Computed properties of In4Te3S (Pm)

This crystal was modelled from In4Se3S (Pm; itself made from InSe by substitution) by replacing Se by Te.

How was it computed?
Our DFT code relaxed the cell in PBE+D3(BJ), with our DFT code's soft PAW datasets, plane waves to 420 eV, Gaussian smearing of 0.02 eV. That geometry also served for the hybrid HSE06+D3(BJ) (VASP). A copy was also relaxed with the machine-learned potential MACE-MPA-0+D3(BJ).

Computing times, on virtual CPUs of a shared Intel Xeon (Granite Rapids) server
Method | k-points | One run
PBE+D3(BJ) (our DFT code) | 4×7×3 | 1.9 min on 1 CPU
HSE06+D3(BJ) (VASP) | 2×4×2 | not given
MACE-MPA-0+D3(BJ) | n/a | under 1 s on 1 CPU
One run is the wall time to compute the 8-atom cell from scratch, at fixed geometry with those k-points, plus any analysis of its bands, orbitals and charges, which differs between methods.

Spin-orbit coupling is left out of the properties listed below, though the crystal holds Te. The formation energy's elemental references include the S8 molecule.

Where are the atoms?
The crystal is monoclinic (Pm). Its primitive cell in fractional coordinates:
a, b, c = 7.286, 4.217, 8.952 Å; α, β, γ = 90°, 105.69°, 90°
S 0.8182 0 0.4603
Te 0.6159 0 0.8416
Te 0.1166 0.5 0.8463
Te 0.3314 0.5 0.4984
In 0.0969 0 0.3359
In 0.0037 0 0.0134
In 0.6238 0.5 0.3377
In 0.5089 0.5 0.0126

What is known of its stability?
At 0 K, PBE+D3(BJ) finds no imaginary vibration at the zone centre.

What does the calculation predict?
Band gap (eV): PBE+D3(BJ) gives 0.22, HSE06+D3(BJ) gives 0.69
Formation energy (eV/atom): PBE+D3(BJ) gives −0.330, MACE-MPA-0+D3(BJ) gives −0.327
Volume per atom (Å³): PBE+D3(BJ) gives 33.10, MACE-MPA-0+D3(BJ) gives 33.38
Bulk modulus (GPa): PBE+D3(BJ) gives 24, MACE-MPA-0+D3(BJ) gives 17
Shear modulus (GPa): PBE+D3(BJ) gives 13, MACE-MPA-0+D3(BJ) gives 9

The PBE+D3(BJ) gap is so narrow that the bands may be crossed or inverted.